Computed properties of Ag2BiGaSe4 (I-4)

This crystal was derived from Ag2InGaSe4 (I-4) by replacing In by Bi.

Method
Structure relaxed by HSE06 in our DFT code. Relaxed separately: r2SCAN (our DFT code) and the machine-learned potential PET-MAD-S 1.6.

Computing times, on virtual CPUs of a shared AMD EPYC server
Method | k-points | One run
HSE06 (our DFT code) | 3×3×3 | 87 s on 1 CPU
r2SCAN (our DFT code) | 5×5×5 | 79 s on 1 CPU
SCAN (GPAW) | 5×5×5 | not given
PBE0 (our DFT code) | 3×3×3 | 90 s on 1 CPU
PET-MAD-S 1.6 | n/a | under 1 s on 1 CPU
One run is the wall time to compute the 8-atom cell from scratch, at fixed geometry with those k-points, plus any analysis of its bands, orbitals and charges, which differs between methods. Semilocal runs correct the energies, forces and stresses of HSE06 (our DFT code) and PBE0 (our DFT code) for a coarse k-mesh, and a single run's time leaves them out.

Spin-orbit coupling is left out of the properties listed below, though the crystal holds Bi. The HSE06 k-mesh is coarse, which can put its gap about 0.05 eV off.

Structure
{"space_group": "I-4 (No. 82)", "abc_angstrom": [6.152, 6.152, 12.089], "angles": [90, 90, 90], "sites": [["Ga", "2c", 0, 0.5, 0.25], ["Se", "8g", 0.2429, 0.2803, 0.3622], ["Ag", "2a", 0, 0, 0], ["Ag", "2d", 0.5, 0, 0.25], ["Bi", "2b", 0, 0, 0.5]]}

Stability
At 0 K, HSE06 finds no imaginary vibration at the zone centre, though PBEsol in our DFT code finds it unstable against strain.

Properties
Band gap (eV): HSE06 gives 1.74, r2SCAN gives 1.33
Formation energy (eV/atom): HSE06 gives −0.380, r2SCAN gives −0.355, PET-MAD-S 1.6 gives −0.345
Volume per atom (Å³): HSE06 gives 28.59, r2SCAN gives 28.31, PET-MAD-S 1.6 gives 28.45
Harmonic-mean electron mass (m_e): r2SCAN gives 0.467
Harmonic-mean hole mass (m_e): r2SCAN gives 0.61
Highest TO phonon at Γ (cm⁻¹): HSE06 gives 224, r2SCAN gives 223, PET-MAD-S 1.6 gives 218

In HSE06 the gap is indirect. PBE0 typically makes a semiconductor's gap 0.5 eV too wide. The hybrid PBE0 in our DFT code disagrees on the band gap, giving 2.39 eV.